Computed properties of CaLaAl2O6 (Fm-3m)

CaLaAl2O6 was modelled from BaLaRu2O6 (Fm-3m; itself made from BaLaFe2O6 by substitution) by replacing Ba by Ca, then replacing Ru by Ti, then replacing Ti by Al.

We optimised the atoms and lattice with plane-wave PBE in our DFT code, keeping the symmetry. For comparison we relaxed it with the machine-learned potential MACE-MPA-0.

Computing times, on virtual CPUs of a shared Intel Xeon (Granite Rapids) server
Method | k-points | One run
PBE (our DFT code) | 8×8×8 | 8.1 s on 1 CPU
r2SCAN (VASP) | 8×8×8 | not given
MACE-MPA-0 | n/a | under 1 s on 1 CPU
One run is the wall time to compute the 10-atom cell from scratch, at fixed geometry with those k-points, plus any analysis of its bands, orbitals and charges, which differs between methods.

The density of states is a broadened average over interpolated bands, and can be 20% or more from the value at the Fermi level itself.

Property | PBE | MACE-MPA-0
Formation energy (eV/atom) | −2.936 | n/a
Volume per atom (Å³) | 10.84 | 10.91
Bulk modulus (GPa) | 175 | 179
Density of states at E_F (states/eV per atom) | 0.50 | n/a
Shear modulus (GPa) | 96 | 74
Debye temperature from elasticity (K) | 652 | 578
Highest phonon at Γ (cm⁻¹) | 755 | 733

It has no band gap in PBE, and the states at the Fermi level are mainly O p.

At 0 K, PBE finds it unstable, with imaginary vibration at the zone centre (down to 33i cm⁻¹).

The crystal is cubic, Fm-3m (No. 225), with a = 7.570 Å. Its sites are O 24d (0, 1/4, 1/4); Al 8c (1/4, 1/4, 1/4); Ca 4b (0, 0, 1/2); La 4a (0, 0, 0).